NbAl5 (R-3c)

This crystal was built from MoAl5 (R-3c) by replacing Mo by Nb.

PBE: plane-wave DFT (VASP), gave the structure
PET-OMat-S: machine-learned potential, relaxed for itself

Computing times, on virtual CPUs of a shared server
Method | k-points | One run
PBE (VASP) | 7×7×7 | 3.6 min on 2 CPUs
PET-OMat-S | n/a | under 1 s on 1 CPU
One run is the wall time to compute the 12-atom cell from scratch, at fixed geometry with those k-points, plus any analysis of its bands, orbitals and charges, which differs between methods.

The density of states is a broadened average over interpolated bands, and can be 20% or more from the value at the Fermi level itself.

The crystal is trigonal (R-3c). Its primitive cell in extended XYZ format, in Å:
12
Lattice="5.0574 0 0 -2.5287 -4.3799 0 0 2.9199 -8.8837" pbc="T T T"
Al 2.529 -1.46 -0.092
Al 0.87 -1.508 -6.663
Al 1.658 0.048 -2.221
Al 2.529 -1.46 -4.35
Al -0.788 -1.46 -2.221
Al 0 0 -8.792
Al 3.316 0 -6.663
Al 0 0 -4.534
Al 1.658 -2.968 -2.221
Al 0.87 1.508 -6.663
Nb 2.529 1.46 -4.442
Nb 0 0 0

Formation energy (eV/atom): PBE gives −0.247, PET-OMat-S gives −0.227
Volume per atom (Å³): PBE gives 16.40, PET-OMat-S gives 16.37
Bulk modulus (GPa): PET-OMat-S gives 105
Density of states within 0.4 eV of E_F (states/eV per atom): PBE gives 0.30

It has no band gap in PBE, and the states at the Fermi level are mainly Nb d and Al p.

At 0 K, PET-OMat-S finds no imaginary vibration in a supercell of 48 atoms.